Relaxed structures: La2In

Films of La2In with (010) faces were cut to different thicknesses. Each has the bulk's composition, and bare surfaces. The in-plane lattice was held at the bulk's, and all atoms relaxed.

La2In (Pnma), relaxed in r2SCAN:
{"group": "Pnma", "cell": {"a": 7.082, "b": 5.583, "c": 10.026}, "sites": [["In", "4c", 0.2374, 0.25, 0.094], ["La", "4c", 0.0001, 0.25, 0.795], ["La", "4c", 0.223, 0.25, 0.4195]]}

The (010) surface of La2In (Pnma), 5.5 Å film, relaxed in r2SCAN:
12
Lattice="10.0248 0 0 0 7.0838 0 0 0 15.7631" pbc="T T F"
La 8.904 1.771 6.18
La 6.133 5.313 6.18
In 5.62 1.771 6.717
In 9.417 5.313 6.717
La 2.506 0 6.813
La 2.506 3.542 6.813
La 7.519 0 8.95
In 0.608 1.771 9.046
La 7.519 3.542 8.95
In 4.405 5.313 9.046
La 3.892 1.771 9.583
La 1.121 5.313 9.583

The (010) surface of La2In (Pnma), 5.5 Å film, relaxed in PBEsol:
12
Lattice="9.7629 0 0 0 6.921 0 0 0 15.7631" pbc="T T F"
La 8.715 1.73 6.204
La 5.929 5.191 6.204
In 5.473 1.73 6.71
In 9.171 5.191 6.71
La 2.44 0 6.827
La 2.441 3.461 6.827
La 7.322 0 8.936
La 7.322 3.461 8.936
In 0.591 1.73 9.053
In 4.29 5.191 9.053
La 3.834 1.73 9.56
La 1.048 5.191 9.56

The (010) surface of La2In (Pnma), 8.3 Å film, relaxed in r2SCAN:
18
Lattice="10.0248 0 0 0 7.0838 0 0 0 18.5262" pbc="T T F"
La 9.044 1.799 6.331
La 5.993 5.341 6.331
In 5.731 1.801 6.53
In 9.306 5.342 6.53
La 2.508 0.03 6.806
La 2.504 3.572 6.806
La 7.517 0.029 9.263
In 0.731 1.8 9.263
La 4.12 1.801 9.263
La 7.521 3.57 9.263
La 0.892 5.343 9.263
In 4.282 5.342 9.263
La 2.508 0.03 11.72
La 2.504 3.572 11.72
In 5.731 1.801 11.996
In 9.306 5.342 11.996
La 9.044 1.799 12.195
La 5.993 5.341 12.195

The (010) surface of La2In (Pnma), 8.3 Å film, relaxed in PBEsol:
18
Lattice="9.7629 0 0 0 6.921 0 0 0 18.5262" pbc="T T F"
La 8.84 1.759 6.383
La 5.805 5.22 6.383
In 5.57 1.759 6.545
In 9.074 5.219 6.545
La 2.44 0.028 6.853
La 2.441 3.488 6.853
La 7.321 0.029 9.263
In 0.7 1.759 9.263
La 4.018 1.759 9.263
La 7.323 3.49 9.263
La 0.863 5.219 9.263
In 4.181 5.22 9.263
La 2.44 0.028 11.673
La 2.441 3.488 11.673
In 5.57 1.759 11.981
In 9.074 5.219 11.981
La 8.84 1.759 12.143
La 5.805 5.22 12.143

The (010) surface of La2In (Pnma), 11.1 Å film, relaxed in r2SCAN:
24
Lattice="10.0248 0 0 0 7.0838 0 0 0 21.2894" pbc="T T F"
La 9.067 1.775 6.237
La 5.97 5.317 6.237
In 5.708 1.765 6.578
In 9.329 5.307 6.578
La 2.52 3.536 6.688
La 2.493 7.078 6.688
In 0.773 1.77 9.11
La 7.503 3.54 9.054
In 4.239 5.312 9.11
La 7.534 7.082 9.054
La 4.074 1.765 9.393
La 0.939 5.307 9.393
La 9.086 1.777 11.896
La 5.951 5.319 11.896
La 2.491 0.002 12.235
In 5.786 1.772 12.179
La 2.522 3.544 12.235
In 9.252 5.314 12.179
La 7.532 0.006 14.601
La 7.505 3.548 14.601
In 0.696 1.777 14.712
In 4.317 5.319 14.712
La 4.054 1.767 15.052
La 0.958 5.309 15.052

The (010) surface of La2In (Pnma), 11.1 Å film, relaxed in PBEsol:
24
Lattice="9.7629 0 0 0 6.921 0 0 0 21.2894" pbc="T T F"
La 8.839 1.729 6.292
La 5.805 5.189 6.292
In 5.555 1.723 6.615
In 9.089 5.183 6.615
La 2.453 3.45 6.811
La 2.428 6.911 6.811
In 0.723 1.727 9.141
La 7.309 3.456 9.146
In 4.158 5.188 9.141
La 7.335 6.917 9.146
La 3.976 1.721 9.396
La 0.906 5.182 9.396
La 8.857 1.739 11.893
La 5.787 5.2 11.893
La 2.428 0.004 12.144
In 5.605 1.733 12.148
La 2.454 3.465 12.144
In 9.04 5.194 12.148
La 7.335 0.01 14.479
La 7.31 3.471 14.479
In 0.674 1.738 14.675
In 4.207 5.198 14.675
La 3.957 1.732 14.998
La 0.924 5.192 14.998
